Relaxed structures: V3Mo

Films of V3Mo with (110) faces were cut to different thicknesses. Each has the bulk's composition, and bare surfaces. The in-plane lattice was held at the bulk's, and all atoms relaxed.

The (110) surface of V3Mo (Fm-3m), 4.2 Å film, relaxed in r2SCAN:
8
Lattice="4.2729 0 0 0 6.0428 0 0 0 15.1201" pbc="T T F"
Mo 2.136 0 6.551
V 0 1.507 6.627
V 2.136 3.021 6.623
V 0 4.536 6.627
V 0 0 8.497
V 2.136 1.514 8.493
V 2.136 4.528 8.493
Mo 0 3.021 8.569

The (110) surface of V3Mo (Fm-3m), 4.2 Å film, relaxed in PBEsol:
8
Lattice="4.2402 0 0 0 5.9965 0 0 0 15.1201" pbc="T T F"
Mo 2.12 0 6.538
V 0 1.501 6.633
V 2.12 2.998 6.637
V 0 4.495 6.633
V 0 0 8.484
V 2.12 1.497 8.487
V 2.12 4.499 8.487
Mo 0 2.998 8.582

The (110) surface of V3Mo (Fm-3m), 6.4 Å film, relaxed in r2SCAN:
12
Lattice="4.2729 0 0 0 6.0428 0 0 0 17.2402" pbc="T T F"
Mo 2.136 0 6.521
V 2.136 3.021 6.501
V 0 1.499 6.571
V 0 4.544 6.571
V 0 0 8.62
V 2.136 1.507 8.62
Mo 0 3.021 8.62
V 2.136 4.535 8.62
Mo 2.136 0 10.719
V 0 1.499 10.669
V 2.136 3.021 10.74
V 0 4.544 10.669

The (110) surface of V3Mo (Fm-3m), 6.4 Å film, relaxed in PBEsol:
12
Lattice="4.2402 0 0 0 5.9965 0 0 0 17.2402" pbc="T T F"
Mo 2.12 0 6.535
V 2.12 2.998 6.52
V 0 1.488 6.578
V 0 4.508 6.578
V 0 0 8.62
V 2.12 1.497 8.62
Mo 0 2.998 8.62
V 2.12 4.5 8.62
Mo 2.12 0 10.705
V 0 1.488 10.663
V 2.12 2.998 10.72
V 0 4.508 10.663

The (110) surface of V3Mo (Fm-3m), 8.5 Å film, relaxed in r2SCAN:
16
Lattice="4.2729 0 0 0 6.0428 0 0 0 19.3604" pbc="T T F"
Mo 2.136 0 6.554
V 0 1.495 6.621
V 2.136 3.021 6.56
V 0 4.548 6.621
V 0 0 8.593
V 2.136 1.505 8.599
Mo 0 3.021 8.62
V 2.136 4.538 8.599
Mo 2.136 0 10.74
V 0 1.517 10.761
V 2.136 3.021 10.767
V 0 4.526 10.761
V 2.136 1.527 12.739
V 2.136 4.516 12.739
V 0 0 12.8
Mo 0 3.021 12.807

The (110) surface of V3Mo (Fm-3m), 8.5 Å film, relaxed in PBEsol:
16
Lattice="4.2402 0 0 0 5.9965 0 0 0 19.3604" pbc="T T F"
Mo 2.12 0 6.566
V 0 1.486 6.629
V 2.12 2.998 6.578
V 0 4.511 6.629
V 0 0 8.597
V 2.12 1.495 8.606
Mo 0 2.998 8.628
V 2.12 4.502 8.606
Mo 2.12 0 10.732
V 0 1.504 10.755
V 2.12 2.998 10.763
V 0 4.493 10.755
V 2.12 1.512 12.731
V 2.12 4.484 12.731
V 0 0 12.782
Mo 0 2.998 12.794
